Orthorhombic La4PTe3 from first principles

This crystal was modelled from La4AsTe3 (Cmmm) by replacing As by P.

How was it computed?
Our DFT code relaxed the cell in r2SCAN, with our DFT code's soft PAW datasets, plane waves to 500 eV, Gaussian smearing of 0.1 eV. A copy was also relaxed with the hybrid HSE06 (our DFT code) and PBEsol (our DFT code).

Computing times, on virtual CPUs of a shared AMD EPYC server
Method | k-points | One run
r2SCAN (our DFT code) | 5×5×9 | 84 s on 1 CPU
r2SCAN (VASP) | 5×5×9 | not given
PBEsol (our DFT code) | 5×5×9 | 63 s on 1 CPU
r2SCAN+SOC (our DFT code) | 5×5×9 | 3.8 min on 4 CPUs
HSE12s (our DFT code) | 4×4×7 | 2.5 min on 4 CPUs
HSE06 (our DFT code) | 4×4×7 | 2.7 min on 4 CPUs
One run is the wall time to compute the 8-atom cell from scratch, at fixed geometry with those k-points, plus any analysis of its bands, orbitals and charges, which differs between methods.

The formation energy's elemental references include orthorhombic P. HSE06 tends to make a metal's bands too wide and its moments too large, so a GGA is often nearer to measurement. The density of states is a broadened average over interpolated bands, and can be 20% or more from the value at the Fermi level itself.

Where are the atoms?
{"space_group": "Cmmm (No. 65)", "abc_angstrom": [9.151, 12.798, 4.467], "angles": [90, 90, 90], "sites": [["P", "2c", 0, 0.5, 0.5], ["Te", "2d", 0, 0, 0.5], ["Te", "4e", 0.25, 0.25, 0], ["La", "4g", 0.279, 0, 0], ["La", "4j", 0, 0.2674, 0.5]]}

What does the calculation predict?
Property | Method and value
Formation energy (eV/atom) | r2SCAN gives −1.876, HSE06 gives −1.858, PBEsol gives −1.630
Volume per atom (Å³) | r2SCAN gives 32.70, HSE06 gives 32.20, PBEsol gives 31.16
Density of states at E_F (states/eV per atom) | r2SCAN gives 0.48, HSE06 gives 0.42, PBEsol gives 0.49
Highest phonon at Γ (cm⁻¹) | HSE06 gives 257

It has no band gap in r2SCAN, and the states at the Fermi level are mainly La d. It has none in HSE12s or HSE06 either.

What is known of its stability?
At 0 K, HSE06 finds no imaginary vibration at the zone centre.